Monoclinic BiSb3Se2TeS3 from first principles

BiSb3Se2TeS3 was modelled from BiSb3Se2Te4 (Cm; itself made from Sb2Te3 by substitution) by replacing 75% of the Te by S in an ordered pattern.

The geometry is from PBE+D3(BJ) (VASP, 450 eV cutoff) under symmetry constraints. Single-point runs followed with the hybrid HSE06@PBE (GPAW).

Computing times, on virtual CPUs of a shared server
Method | k-points | One run
PBE+D3(BJ) (VASP) | 6×3×6 | not given
HSE06@PBE (GPAW) | 3×2×3 | 6.5 min on 4 CPUs
One run is the wall time to compute the 10-atom cell from scratch, at fixed geometry with those k-points, plus any analysis of its bands, orbitals and charges, which differs between methods.

Spin-orbit coupling is left out of the properties listed below, though the crystal holds Bi and Te. The formation energy's elemental references include the S8 molecule.

data_BiSb3Se2TeS3
_symmetry_space_group_name_H-M 'Cm'
_symmetry_Int_Tables_number 8
_cell_length_a 18.995
_cell_length_b 4.015
_cell_length_c 6.94
_cell_angle_alpha 90
_cell_angle_beta 97.49
_cell_angle_gamma 90
loop_
_atom_site_label
_atom_site_fract_x
_atom_site_fract_y
_atom_site_fract_z
Se1 0.1905 0 0.3973
Se2 0.3164 0 0.1033
Sb1 0.6048 0 0.2055
Sb2 0.3883 0 0.7909
Sb3 0.1031 0 0.6912
Te1 0.9989 0 0.9924
S1 0.6729 0 0.8881
S2 0.8144 0 0.615
S3 0.5066 0 0.4966
Bi1 0.9041 0 0.3197

At 0 K, the machine-learned potential PET-OMAD-S+D3(BJ) finds no imaginary vibration in a supercell of 80 atoms. Its PBE+D3(BJ) energy of mixing from BiSb3Se2Te4 and BiSb3Se2S4 in the Cm structure is +37 meV/atom.

Band gap (eV): PBE+D3(BJ) gives 0.21, HSE06@PBE gives 0.41
Formation energy (eV/atom): PBE+D3(BJ) gives −0.274
Volume per atom (Å³): PBE+D3(BJ) gives 26.24

The PBE+D3(BJ) gap is so narrow that the bands may be crossed or inverted.